Computed properties of Mg4PdAu3Al2 (C2)

Mg4PdAu3Al2 was built from Mg2Pd2Ga (Immm) by replacing Ga by Al, then replacing 75% of the Pd by Au in an ordered pattern.

r2SCAN: meta-GGA DFT (our DFT code), gave the structure
PBEsol: plane-wave DFT (our DFT code), relaxed for itself
MACE-MPA-0: machine-learned potential, relaxed for itself

Computing times, on virtual CPUs of a shared AMD EPYC server
Method | k-points | One run
r2SCAN (our DFT code) | 7×7×7 | 3 min on 1 CPU
PBEsol (our DFT code) | 7×7×7 | 1.7 min on 1 CPU
LAK (VASP) | 7×7×7 | not given
MACE-MPA-0 | n/a | under 1 s on 1 CPU
One run is the wall time to compute the 10-atom cell from scratch, at fixed geometry with those k-points, plus any analysis of its bands, orbitals and charges, which differs between methods.

The density of states is a broadened average over interpolated bands, and can be 20% or more from the value at the Fermi level itself.

The crystal is monoclinic (C2). Its primitive cell in POSCAR format:
Mg4PdAu3Al2
1.0
2.0963 2.7495 -3.9321
-2.0963 2.7495 3.9321
6.3714 -2.7495 3.9756
Mg Al Au Pd
4 2 3 1
Direct
0.8528 0.3149 0.1623
0.3399 0.305 0.6485
0.6565 0.6914 0.3515
0.1526 0.6905 0.8377
0.2499 0.9932 0.2535
0.7397 0.9964 0.7465
0.2532 0.2532 0
0.7637 0.2637 0.5
0.7406 0.7406 0
0.2512 0.7512 0.5

Method | Formation energy (eV/atom) | Volume per atom (Å³) | Bulk modulus (GPa) | Density of states within 0.4 eV of E_F (states/eV per atom)
r2SCAN | −0.533 | 18.36 | n/a | 0.31
PBEsol | −0.525 | 18.21 | 89 | 0.33
MACE-MPA-0 | −0.517 | 18.78 | 81 | n/a

It has no band gap in r2SCAN.

At 0 K, r2SCAN finds no imaginary vibration at the zone centre.